Relaxed structures: Mo4Se3Te5

In Mo4Se3Te5, every Mo atom was replaced by Ti, Zr, W or Re. Each began in the structure of Mo4Se3Te5, and the atoms and the lattice relaxed within its symmetry.

Mo4Se3Te5 (Cm), relaxed in r2SCAN+rVV10 (VASP):
{"group": "Cm", "cell": {"a": 28.449, "b": 3.455, "c": 5.98, "beta": 101.49}, "sites": [["Mo", "2a", 0.1256, 0, 0.4397], ["Mo", "2a", 0.1259, 0.5, 0.9629], ["Mo", "2a", 0.3725, 0, 0.0413], ["Mo", "2a", 0.373, 0.5, 0.5532], ["Se", "2a", 0.0668, 0.5, 0.2297], ["Se", "2a", 0.1845, 0.5, 0.3426], ["Se", "2a", 0.3153, 0, 0.6581], ["Te", "2a", 0.0613, 0, 0.7222], ["Te", "2a", 0.1904, 0, 0.8431], ["Te", "2a", 0.3074, 0.5, 0.1541], ["Te", "2a", 0.4377, 0.5, 0.2753], ["Te", "2a", 0.4397, 0, 0.7778]]}

Mo4Se3Te5 (Cm), relaxed in rev-vdW-DF2 (VASP):
{"group": "Cm", "cell": {"a": 28.196, "b": 3.447, "c": 5.962, "beta": 101.56}, "sites": [["Mo", "2a", 0.1269, 0, 0.4468], ["Mo", "2a", 0.1274, 0.5, 0.9584], ["Mo", "2a", 0.3742, 0, 0.0374], ["Mo", "2a", 0.3746, 0.5, 0.5603], ["Se", "2a", 0.1859, 0.5, 0.3431], ["Se", "2a", 0.3144, 0, 0.6562], ["Se", "2a", 0.4345, 0, 0.7715], ["Te", "2a", 0.059, 0.5, 0.2209], ["Te", "2a", 0.0609, 0, 0.7236], ["Te", "2a", 0.1937, 0, 0.8469], ["Te", "2a", 0.3085, 0.5, 0.1559], ["Te", "2a", 0.44, 0.5, 0.2788]]}

Ti4Se3Te5 (Cm), relaxed in rev-vdW-DF2 (VASP):
{"group": "Cm", "cell": {"a": 26.081, "b": 3.65, "c": 6.31, "beta": 93.85}, "sites": [["Se", "2a", 0.1889, 0.5, 0.8946], ["Se", "2a", 0.3098, 0, 0.1055], ["Se", "2a", 0.4337, 0, 0.1419], ["Te", "2a", 0.0584, 0.5, 0.8566], ["Te", "2a", 0.0617, 0, 0.36], ["Te", "2a", 0.1973, 0, 0.3967], ["Te", "2a", 0.3058, 0.5, 0.6037], ["Te", "2a", 0.4391, 0.5, 0.6389], ["Ti", "2a", 0.1297, 0.5, 0.203], ["Ti", "2a", 0.1317, 0, 0.7208], ["Ti", "2a", 0.3712, 0.5, 0.2722], ["Ti", "2a", 0.3726, 0, 0.8061]]}

Zr4Se3Te5 (Cm), relaxed in rev-vdW-DF2 (VASP):
{"group": "Cm", "cell": {"a": 28.037, "b": 3.82, "c": 6.612, "beta": 102.75}, "sites": [["Se", "2a", 0.0644, 0.5, 0.2276], ["Se", "2a", 0.1873, 0.5, 0.3436], ["Se", "2a", 0.3131, 0, 0.6594], ["Te", "2a", 0.0577, 0, 0.7169], ["Te", "2a", 0.1933, 0, 0.8479], ["Te", "2a", 0.3045, 0.5, 0.148], ["Te", "2a", 0.4415, 0.5, 0.2823], ["Te", "2a", 0.443, 0, 0.7783], ["Zr", "2a", 0.1247, 0.5, 0.9606], ["Zr", "2a", 0.1267, 0, 0.4409], ["Zr", "2a", 0.3701, 0.5, 0.5507], ["Zr", "2a", 0.3737, 0, 0.044]]}

W4Se3Te5 (Cm), relaxed in r2SCAN+rVV10 (VASP):
{"group": "Cm", "cell": {"a": 28.555, "b": 3.454, "c": 5.977, "beta": 101.47}, "sites": [["Se", "2a", 0.0667, 0.5, 0.2299], ["Se", "2a", 0.1845, 0.5, 0.343], ["Se", "2a", 0.3152, 0, 0.6578], ["Te", "2a", 0.0614, 0, 0.722], ["Te", "2a", 0.1901, 0, 0.8431], ["Te", "2a", 0.3076, 0.5, 0.154], ["Te", "2a", 0.4376, 0.5, 0.2755], ["Te", "2a", 0.4398, 0, 0.7776], ["W", "2a", 0.1255, 0, 0.4386], ["W", "2a", 0.1258, 0.5, 0.9639], ["W", "2a", 0.3726, 0, 0.0406], ["W", "2a", 0.3731, 0.5, 0.554]]}

W4Se3Te5 (Cm), relaxed in rev-vdW-DF2 (VASP):
{"group": "Cm", "cell": {"a": 28.323, "b": 3.449, "c": 5.965, "beta": 101.53}, "sites": [["Se", "2a", 0.0653, 0.5, 0.2287], ["Se", "2a", 0.1857, 0.5, 0.3442], ["Se", "2a", 0.314, 0, 0.6566], ["Te", "2a", 0.0601, 0, 0.7209], ["Te", "2a", 0.1913, 0, 0.844], ["Te", "2a", 0.3064, 0.5, 0.153], ["Te", "2a", 0.439, 0.5, 0.2766], ["Te", "2a", 0.4412, 0, 0.779], ["W", "2a", 0.1254, 0, 0.4386], ["W", "2a", 0.1257, 0.5, 0.9637], ["W", "2a", 0.3726, 0, 0.0408], ["W", "2a", 0.3731, 0.5, 0.5539]]}

Re4Se3Te5 (Cm), unstable to distortion according to a learned potential, relaxed in rev-vdW-DF2 (VASP):
{"group": "Cm", "cell": {"a": 28.085, "b": 3.29, "c": 6.199, "beta": 102.75}, "sites": [["Re", "2a", 0.1258, 0.5, 0.2332], ["Re", "2a", 0.1262, 0, 0.8495], ["Re", "2a", 0.3718, 0.5, 0.15], ["Re", "2a", 0.3727, 0, 0.7651], ["Se", "2a", 0.0592, 0.5, 0.8917], ["Se", "2a", 0.1927, 0.5, 0.028], ["Se", "2a", 0.3065, 0, 0.9728], ["Te", "2a", 0.0685, 0, 0.4218], ["Te", "2a", 0.184, 0, 0.5352], ["Te", "2a", 0.3142, 0.5, 0.4655], ["Te", "2a", 0.4301, 0.5, 0.5772], ["Te", "2a", 0.4483, 0, 0.11]]}

Ti4Se3Te5 (Cm), held on the lattice of Mo4Se3Te5, relaxed in r2SCAN+rVV10 (VASP):
{"group": "Cm", "cell": {"a": 28.451, "b": 3.455, "c": 5.98, "beta": 101.5}, "sites": [["Se", "2a", 0.0674, 0.5, 0.2255], ["Se", "2a", 0.1843, 0.5, 0.3371], ["Se", "2a", 0.3158, 0, 0.6631], ["Te", "2a", 0.0604, 0, 0.717], ["Te", "2a", 0.192, 0, 0.8392], ["Te", "2a", 0.3054, 0.5, 0.1573], ["Te", "2a", 0.4386, 0.5, 0.2807], ["Te", "2a", 0.4411, 0, 0.7845], ["Ti", "2a", 0.1257, 0, 0.4382], ["Ti", "2a", 0.1263, 0.5, 0.9575], ["Ti", "2a", 0.3708, 0.5, 0.5541], ["Ti", "2a", 0.3721, 0, 0.0459]]}

Ti4Se3Te5 (Cm), held on the lattice of Mo4Se3Te5, relaxed in rev-vdW-DF2 (VASP):
{"group": "Cm", "cell": {"a": 28.195, "b": 3.447, "c": 5.962, "beta": 101.56}, "sites": [["Se", "2a", 0.0662, 0.5, 0.2232], ["Se", "2a", 0.1855, 0.5, 0.3366], ["Se", "2a", 0.3143, 0, 0.6623], ["Te", "2a", 0.0587, 0, 0.7147], ["Te", "2a", 0.194, 0, 0.8389], ["Te", "2a", 0.3039, 0.5, 0.1558], ["Te", "2a", 0.4406, 0.5, 0.2813], ["Te", "2a", 0.4424, 0, 0.7851], ["Ti", "2a", 0.1256, 0, 0.4388], ["Ti", "2a", 0.1265, 0.5, 0.9598], ["Ti", "2a", 0.3706, 0.5, 0.556], ["Ti", "2a", 0.3717, 0, 0.0473]]}
